Computed properties of Y2CoNiIn4 (Amm2)

This crystal was built from YNiIn2 (Cmcm) by replacing 50% of the Ni by Co in an ordered pattern.

We optimised the atoms and lattice with plane-wave r2SCAN in our DFT code, keeping the symmetry. For comparison we relaxed it with the hybrid HSE06 (our DFT code), PBEsol (our DFT code) and the machine-learned potential PET-OMat-S.

Computing times, on virtual CPUs of a shared AMD EPYC server
Method | k-points | One run
r2SCAN (our DFT code) | 10×10×6 | 3.3 min on 1 CPU
PBEsol (our DFT code) | 10×10×6 | 2.1 min on 1 CPU
SCAN (VASP) | 10×10×6 | not given
HSE06 (our DFT code) | 8×8×5 | 90 s on 8 CPUs
HISS (our DFT code) | 8×8×5 | 81 s on 8 CPUs
PET-OMat-S | n/a | under 1 s on 1 CPU
One run is the wall time to compute the 8-atom cell from scratch, at fixed geometry with those k-points, plus any analysis of its bands, orbitals and charges, which differs between methods.

The properties listed below are for a state with no moment on Co or Ni. HSE06 tends to make a metal's bands too wide and its moments too large, so a GGA is often nearer to measurement. The density of states is a broadened average over interpolated bands, and can be 20% or more from the value at the Fermi level itself.

Formation energy (eV/atom): r2SCAN gives −0.433, HSE06 gives −0.387, PBEsol gives −0.431, PET-OMat-S gives −0.385
Volume per atom (Å³): r2SCAN gives 20.55, HSE06 gives 20.51, PBEsol gives 19.99, PET-OMat-S gives 20.97
Bulk modulus (GPa): PBEsol gives 92, PET-OMat-S gives 78
Density of states within 0.4 eV of E_F (states/eV per atom): r2SCAN gives 0.64, HSE06 gives 0.47, PBEsol gives 0.67
Shear modulus (GPa): PBEsol gives 41, PET-OMat-S gives 32
Debye temperature from elasticity (K): PBEsol gives 279, PET-OMat-S gives 249

It has no band gap in r2SCAN. It has none in HSE06 or HISS either.

At 0 K, r2SCAN finds no imaginary vibration at the zone centre.

The crystal is orthorhombic (Amm2). Its primitive cell in extended XYZ format, in Å:
8
Lattice="2.1418 -5.1856 0 2.1418 5.1856 0 0 0 7.402" pbc="T T T"
Co 2.142 2.971 1.85
Ni 2.142 -2.961 5.551
Y 2.142 -4.504 1.85
Y 2.142 4.494 5.551
In 2.142 -1.517 0.378
In 2.142 1.517 7.032
In 2.142 1.517 4.071
In 2.142 -1.517 3.323